Relaxed structures: Mo3Si

In Mo3Si, every Mo atom was replaced by Cr or Nb. Each began in the structure of Mo3Si, and the atoms and the lattice relaxed within its symmetry.

Mo3Si (Pm-3n), relaxed in PBE:
{"group": "Pm-3n", "cell": {"a": 4.906}, "sites": [["Mo", "6c", 0, 0.5, 0.25], ["Si", "2a", 0, 0, 0]]}

Nb3Si (Pm-3n), relaxed in PBE:
{"group": "Pm-3n", "cell": {"a": 5.112}, "sites": [["Nb", "6c", 0, 0.5, 0.25], ["Si", "2a", 0, 0, 0]]}

Nb3Si (Pm-3n), held on the lattice of Mo3Si, relaxed in PBE:
{"group": "Pm-3n", "cell": {"a": 4.906}, "sites": [["Nb", "6c", 0, 0.5, 0.25], ["Si", "2a", 0, 0, 0]]}
